Relaxed structures from a DFT study of Y on B's site in BN (P63/mmc)

They can include metastable forms and reference structures, such as a clean host or a free molecule. Learned potentials proposed many of the starting structures, and made any amorphous part.

A periodic cell (B47N48Y, charge -2), relaxed in DD-RSH-CAM:
96
Lattice="3.7508 -6.4965 6.5286 -7.5016 0 6.5286 -5.001 -8.662 0" pbc="T T T"
B -1.265 -5.055 1.684
N -3.754 -3.583 1.74
N -1.252 -3.607 1.672
B -2.515 -2.891 1.708
B -0.001 -2.872 1.682
N -2.536 -1.47 1.733
N -6.407 -8.01 1.837
N -2.503 -5.78 1.802
N 0.005 -1.434 1.766
B -1.301 -0.728 1.808
B -3.686 -9.4 1.886
B -2.44 -7.253 1.908
B -3.789 -5.024 1.88
N -3.576 -8.028 2.063
N -5.015 -5.648 2.07
B -3.741 -12.246 4.786
N -5.012 -11.546 4.847
N -2.526 -11.528 4.767
B -2.513 -10.116 4.816
N -1.251 -9.381 4.843
N 1.257 -5.052 4.783
B -5.001 -1.452 4.845
B -7.505 -10.105 4.896
B -5.006 -10.102 4.873
N -8.759 -9.384 4.873
N -6.261 -9.383 4.902
N -3.763 -9.378 4.874
B -1.25 -7.95 4.878
B -8.763 -7.935 4.851
B -6.254 -7.937 4.884
B -3.76 -7.94 4.871
N -7.511 -7.218 4.887
N -5.008 -7.219 4.922
N -2.499 -7.219 4.913
N 0.005 -7.217 4.851
B -7.502 -5.774 4.87
B -5.001 -5.782 4.874
B -2.497 -5.781 4.913
B 0.009 -5.773 4.851
N -6.253 -5.055 4.915
N -3.747 -5.056 4.929
N -1.246 -5.053 4.902
B -6.251 -3.618 4.882
B -3.75 -3.618 4.914
B -1.249 -3.609 4.888
N -5 -2.892 4.893
N -2.504 -2.888 4.911
B -1.241 -12.262 5.11
Y -1.146 -13.749 7.082
N -6.253 -12.272 8.128
B -7.494 -11.552 8.139
N -7.482 -10.111 8.126
N -4.998 -10.103 8.131
B -6.239 -9.385 8.119
B -3.755 -9.369 8.144
N -6.232 -7.938 8.111
N -3.758 -7.926 8.109
B -4.999 -7.208 8.098
B -2.511 -7.212 8.12
N -5.01 -5.768 8.106
N -2.523 -5.772 8.11
B -1.279 -5.051 8.147
B -6.26 -5.043 8.13
B -3.761 -5.049 8.111
N -3.742 -3.618 8.113
B -4.991 -11.553 8.165
N -9.958 -10.145 8.245
N -2.521 -10.068 8.225
B -8.724 -9.393 8.211
B -1.26 -9.375 8.215
N -8.686 -7.949 8.246
N -1.271 -7.933 8.161
B -7.474 -7.217 8.163
B -0.023 -7.22 8.215
N -7.501 -5.771 8.156
N -0.063 -5.778 8.224
N -6.251 -3.607 8.159
B -4.984 -2.903 8.185
B -3.803 -13.736 8.308
N -3.757 -12.268 8.257
B -2.479 -11.517 8.358
N -8.751 -13.73 11.146
B -7.51 -14.446 11.162
N -7.477 -11.522 11.238
B -4.994 -5.78 11.178
N -6.264 -13.712 11.313
B -6.263 -12.243 11.282
N -4.994 -11.546 11.345
B -7.494 -10.115 11.294
B -5.001 -10.107 11.347
N -6.241 -9.376 11.323
B -3.751 -7.954 11.302
B -6.249 -7.944 11.333
N -4.995 -7.226 11.272
N -2.501 -7.23 11.285
N -3.747 -9.389 11.372

A periodic cell (B47N48Y, charge -1, atomic moments summing to 0.6 μB), relaxed in r2SCAN+rVV10:
96
Lattice="3.7508 -6.4965 6.5286 -7.5016 0 6.5286 -5.001 -8.662 0" pbc="T T T"
N -3.608 -8.031 1.212
B -3.769 -5.013 1.441
B -1.286 -0.712 1.414
N -2.509 -5.787 1.496
N -3.748 -3.573 1.491
B -2.505 -2.878 1.523
N -2.524 -1.457 1.482
N 0.004 -1.438 1.488
B -1.264 -5.058 1.595
N -1.254 -3.61 1.591
B -0.004 -2.876 1.593
Y -4.91 -7.276 2.759
B -3.751 -12.273 4.911
N -2.504 -11.544 4.886
B -2.504 -10.104 4.938
N -8.753 -9.384 4.892
N -1.253 -9.38 4.907
B -8.755 -7.933 4.918
B -6.249 -7.943 4.906
B -1.243 -7.94 4.949
N 0.001 -7.217 4.886
B 0.004 -5.773 4.904
N -1.248 -5.054 4.945
N 1.25 -5.052 4.877
B -6.251 -3.612 4.932
N -5.001 -2.89 4.91
B -4.999 -1.44 4.865
N -5.001 -11.555 4.96
B -7.5 -10.11 4.97
B -5.018 -10.115 5.035
N -3.756 -9.377 5.031
N -7.524 -7.208 5.004
B -7.517 -5.783 4.996
B -2.49 -5.769 5.044
N -6.251 -5.056 5.035
B -3.751 -3.606 4.969
B -1.251 -3.611 4.951
N -2.502 -2.896 4.951
N -6.258 -9.411 5.06
N -2.495 -7.215 5.067
N -3.746 -5.052 5.076
B -3.739 -7.939 5.212
B -4.998 -5.763 5.198
N -4.989 -7.21 5.258
N -2.604 -14.481 7.883
B -11.197 -9.415 7.889
B -9.955 -7.259 7.894
B -3.774 -13.735 7.994
N -1.265 -12.13 7.967
B -2.507 -11.503 8.026
N -9.962 -10.154 8.047
N -3.757 -12.267 8.098
N -2.526 -10.057 8.086
B -8.729 -9.402 8.097
B -1.258 -9.366 8.08
N -8.697 -7.958 8.055
N -1.264 -7.928 8.136
B -0.012 -7.213 8.067
N -0.044 -5.773 8.059
N -6.253 -12.274 8.198
B -7.496 -11.558 8.216
B -4.996 -11.553 8.179
N -7.486 -10.119 8.206
N -5.001 -10.105 8.22
B -6.245 -9.387 8.223
B -3.763 -9.362 8.192
N -6.24 -7.943 8.249
N -3.761 -7.924 8.242
B -7.481 -7.223 8.168
B -2.507 -7.213 8.209
N -7.507 -5.776 8.191
N -2.517 -5.775 8.22
B -1.269 -5.055 8.166
B -6.265 -5.049 8.228
N -6.255 -3.61 8.187
N -3.744 -3.625 8.229
B -4.989 -2.91 8.166
B -5.006 -7.21 8.26
N -5.014 -5.769 8.262
B -3.759 -5.059 8.252
B -7.506 -14.433 11.39
N -8.754 -13.711 11.365
N -6.257 -13.71 11.387
B -8.755 -12.273 11.403
B -6.256 -12.271 11.402
N -7.505 -11.545 11.385
N -5.005 -11.544 11.441
B -7.503 -10.105 11.4
B -5.002 -10.105 11.41
N -6.252 -9.381 11.388
N -3.749 -9.386 11.403
B -6.248 -7.939 11.392
B -3.748 -7.94 11.376
N -4.999 -7.219 11.377
N -2.5 -7.219 11.356
B -4.996 -5.772 11.408
